Computed properties of HfAuAg4 (F-43m)

HfAuAg4 was derived from HfAuCu4 (F-43m) by replacing Cu by Ag.

r2SCAN: meta-GGA DFT (VASP), gave the structure
HSE06: hybrid DFT (VASP), at the r2SCAN geometry
PBEsol: plane-wave DFT (Quantum ESPRESSO), relaxed for itself
PET-MAD-S 1.6: machine-learned potential, relaxed for itself

Computing times, on virtual CPUs of a shared Intel Xeon server
Method | k-points | One run
r2SCAN (VASP) | 10×10×10 | not given
r2SCAN (GPAW) | 10×10×10 | 1.7 min on 6 CPUs
PBEsol (Quantum ESPRESSO) | 10×10×10 | not given
SCAN (VASP) | 10×10×10 | not given
HSE06 (VASP) | 8×8×8 | not given
HSE12 (VASP) | 8×8×8 | not given
PET-MAD-S 1.6 | n/a | under 1 s on 1 CPU
One run is the wall time to compute the 6-atom cell from scratch, at fixed geometry with those k-points, plus any analysis of its bands, orbitals and charges, which differs between methods. HSE06 (VASP) takes its exact exchange from every second k-point along each axis. HSE12 (VASP) takes its exact exchange from every second k-point along each axis.

A machine-learned potential finds that this structure, once disturbed, distorts and gains at least 142 meV per atom. HSE06 tends to make a metal's bands too wide and its moments too large, so a GGA is often nearer to measurement. The density of states is a broadened average over interpolated bands, and can be 20% or more from the value at the Fermi level itself.

The crystal is cubic (F-43m). Its primitive cell in POSCAR format:
HfAuAg4
1.0
0 3.7793 3.7793
3.7793 0 3.7793
3.7793 3.7793 0
Ag Hf Au
4 1 1
Direct
0.375 0.8749 0.375
0.375 0.375 0.8749
0.375 0.375 0.375
0.8749 0.375 0.375
0 0 0
0.75 0.75 0.75

Property | Method and value
Formation energy (eV/atom) | r2SCAN gives 0.084, PBEsol gives 0.032, PET-MAD-S 1.6 gives 0.057
Volume per atom (Å³) | r2SCAN gives 17.99, PBEsol gives 17.56, PET-MAD-S 1.6 gives 17.95
Density of states at E_F (states/eV per atom) | r2SCAN gives 0.50, HSE06 gives 0.41, PBEsol gives 0.57

It has no band gap in r2SCAN, and the states at the Fermi level are mainly Hf d, Ag p and Ag d. It has none in HSE06 or HSE12 either.

At 0 K, PET-MAD-S 1.6 finds it unstable, with imaginary vibration at the zone centre (down to 49i cm⁻¹). In r2SCAN it is unstable against its elements.